Relaxed structures: Zn6S2SeTe3

One point defect at a time was put into Zn6S2SeTe3: Zn vacancy (site 3 of 6); Te vacancy (site 3 of 3); Li interstitial. The perfect cell has 36 atoms. Its lattice was held, and the atoms relaxed.

Zn6S2SeTe3 (P3m1), relaxed in PBEsol (GPAW):
{"group": "P3m1", "cell": {"a": 4.066, "c": 20.032}, "sites": [["S", "1b", "1/3", "2/3", 0.4576], ["S", "1b", "1/3", "2/3", 0.7872], ["Se", "1a", 0, 0, 0.3023], ["Te", "1a", 0, 0, 0.6202], ["Te", "1a", 0, 0, 0.9499], ["Te", "1b", "1/3", "2/3", 0.1302], ["Zn", "1a", 0, 0, 0.1809], ["Zn", "1a", 0, 0, 0.4893], ["Zn", "1a", 0, 0, 0.8189], ["Zn", "1b", "1/3", "2/3", 0.0005], ["Zn", "1b", "1/3", "2/3", 0.3414], ["Zn", "1b", "1/3", "2/3", 0.6716]]}

A neutral Zn vacancy (site 3 of 6) in Zn6S2SeTe3 (P3m1), 36-atom cell, spin-polarized, relaxed in PBEsol (GPAW):
{"group": "P31m", "cell": {"a": 7.043, "c": 20.032}, "sites": [["S", "1a", 0, 0, 0.4543], ["S", "1a", 0, 0, 0.7872], ["S", "2b", "1/3", "2/3", 0.4563], ["S", "2b", "1/3", "2/3", 0.7881], ["Se", "3c", 0, 0.3266, 0.3053], ["Te", "1a", 0, 0, 0.1328], ["Te", "2b", "1/3", "2/3", 0.131], ["Te", "3c", 0, 0.332, 0.9503], ["Te", "3c", 0, 0.3344, 0.6181], ["Zn", "1a", 0, 0, 0.0043], ["Zn", "1a", 0, 0, 0.6708], ["Zn", "2b", "1/3", "2/3", 0.0023], ["Zn", "2b", "1/3", "2/3", 0.338], ["Zn", "2b", "1/3", "2/3", 0.672], ["Zn", "3c", 0, 0.3224, 0.4811], ["Zn", "3c", 0, 0.3327, 0.8182], ["Zn", "3c", 0, 0.3366, 0.1884]]}

A neutral Te vacancy (site 3 of 3) in Zn6S2SeTe3 (P3m1), 36-atom cell, relaxed in PBEsol (GPAW):
{"group": "P31m", "cell": {"a": 7.043, "c": 20.032}, "sites": [["S", "3c", 0, 0.6651, 0.4577], ["S", "3c", 0, 0.6681, 0.7913], ["Se", "1a", 0, 0, 0.3056], ["Se", "2b", "1/3", "2/3", 0.2984], ["Te", "1a", 0, 0, 0.6221], ["Te", "2b", "1/3", "2/3", 0.6224], ["Te", "2b", "1/3", "2/3", 0.9592], ["Te", "3c", 0, 0.6763, 0.126], ["Zn", "1a", 0, 0, 0.185], ["Zn", "1a", 0, 0, 0.4882], ["Zn", "1a", 0, 0, 0.799], ["Zn", "2b", "1/3", "2/3", 0.1742], ["Zn", "2b", "1/3", "2/3", 0.49], ["Zn", "2b", "1/3", "2/3", 0.8301], ["Zn", "3c", 0, 0.6624, 0.34], ["Zn", "3c", 0, 0.6654, 0.6744], ["Zn", "3c", 0, 0.7636, 0.9945]]}

A neutral Li interstitial in Zn6S2SeTe3 (P3m1), 36-atom cell, relaxed in PBEsol (GPAW):
{"group": "P31m", "cell": {"a": 7.043, "c": 20.032}, "sites": [["Li", "1a", 0, 0, 0.8652], ["S", "3c", 0, 0.3171, 0.7877], ["S", "3c", 0, 0.333, 0.459], ["Se", "3c", 0, 0.6665, 0.3038], ["Te", "3c", 0, 0.3335, 0.132], ["Te", "3c", 0, 0.6629, 0.9497], ["Te", "3c", 0, 0.6637, 0.621], ["Zn", "3c", 0, 0.3281, 0.003], ["Zn", "3c", 0, 0.3292, 0.6711], ["Zn", "3c", 0, 0.3331, 0.3433], ["Zn", "3c", 0, 0.6403, 0.8138], ["Zn", "3c", 0, 0.6662, 0.4888], ["Zn", "3c", 0, 0.667, 0.1831]]}
